Orthorhombic Ca2InSb from first principles

This crystal was built from Ca2GaSb (Amm2; itself made from BaSn by substitution) by replacing Ga by In.

Method
We optimised the atoms and lattice with plane-wave PBEsol in VASP, keeping the symmetry. For comparison we relaxed it with the machine-learned potential PET-OMAD-S and LAK (VASP).

Computing times, on virtual CPUs of a shared server
Method | k-points | One run
PBEsol (VASP) | 8×8×8 | 4 min on 1 CPU
LAK (VASP) | 8×8×8 | 3.5 min on 12 CPUs
PET-OMAD-S | n/a | under 1 s on 1 CPU
One run is the wall time to compute the 4-atom cell from scratch, at fixed geometry with those k-points, plus any analysis of its bands, orbitals and charges, which differs between methods.

The density of states is a broadened average over interpolated bands, and can be 20% or more from the value at the Fermi level itself. The Fermi velocity is from interpolated bands, which at times puts it 10 to 20% too low.

Structure
data_Ca2InSb
_symmetry_space_group_name_H-M 'Amm2'
_symmetry_Int_Tables_number 38
_cell_length_a 4.354
_cell_length_b 4.635
_cell_length_c 11.613
_cell_angle_alpha 90
_cell_angle_beta 90
_cell_angle_gamma 90
loop_
_atom_site_label
_atom_site_fract_x
_atom_site_fract_y
_atom_site_fract_z
Ca1 0 0 0.8644
Ca2 0.5 0 0.1375
In1 0.5 0 0.4117
Sb1 0 0 0.5864

Stability
At 0 K, local-orbital LDA in the program CP2K finds no imaginary vibration at the zone centre.

Properties
Formation energy (eV/atom): PBEsol gives −0.707, PET-OMAD-S gives −0.725, LAK gives −0.700
Volume per atom (Å³): PBEsol gives 29.29, PET-OMAD-S gives 29.16, LAK gives 31.46
Bulk modulus (GPa): PET-OMAD-S gives 38
Density of states at E_F (states/eV per atom): PBEsol gives 0.68, LAK gives 0.59
Shear modulus (GPa): PET-OMAD-S gives 19
Debye temperature from elasticity (K): PET-OMAD-S gives 222
Highest phonon at Γ (cm⁻¹): PET-OMAD-S gives 174
Mean Fermi velocity (10⁵ m/s): PBEsol gives 3.6, LAK gives 3.6

It has no band gap in PBEsol, and the states at the Fermi level are mainly Ca d and In p.